Crystal record: Eu4Cl5F3 (P-43m)

Eu4Cl5F3 was modelled from EuF2 (Fm-3m) by replacing 62.5% of the F by Cl in an ordered pattern.

Structure relaxed by PBEsol in the program VASP. Relaxed separately: the machine-learned potential SevenNet-l3i5.

Computing times, on virtual CPUs of a shared server
Method | k-points | One run
PBEsol (VASP) | 5×5×5 | 4.9 min on 16 CPUs
SevenNet-l3i5 | n/a | under 1 s on 1 CPU
One run is the wall time to compute the 12-atom cell from scratch, at fixed geometry with those k-points, plus any analysis of its bands, orbitals and charges, which differs between methods.

A machine-learned potential finds that this structure, once disturbed, distorts and gains at least 99 meV per atom. PBEsol: Without U the 4f levels lie too near the Fermi level. The spins were started parallel, and another order may lie lower.

data_Eu4Cl5F3
_symmetry_space_group_name_H-M 'P-43m'
_symmetry_Int_Tables_number 215
_cell_length_a 6.489
_cell_length_b 6.489
_cell_length_c 6.489
_cell_angle_alpha 90
_cell_angle_beta 90
_cell_angle_gamma 90
loop_
_atom_site_label
_atom_site_fract_x
_atom_site_fract_y
_atom_site_fract_z
F1 0 0 0.5
Cl1 0.5 0.5 0.5
Cl2 0 0.5 0.5
Cl3 0 0 0
Eu1 0.243 0.243 0.757

Eu has 5 Cl at 2.73 to 2.89 and 3 F at 2.78 Å.

At 0 K, SevenNet-l3i5 finds it unstable, with imaginary vibration at the zone centre (down to 76i cm⁻¹).

Method | Band gap (eV) | Formation energy (eV/atom) | Spin moment per atom (μB) | Volume per atom (Å³)
PBEsol | 0.60 | −2.794 | 2.33 | 22.76
SevenNet-l3i5 | n/a | −2.834 | n/a | 24.15

In PBEsol the valence edge is mainly Eu f; the conduction edge is mainly Eu s, Cl s and Eu f.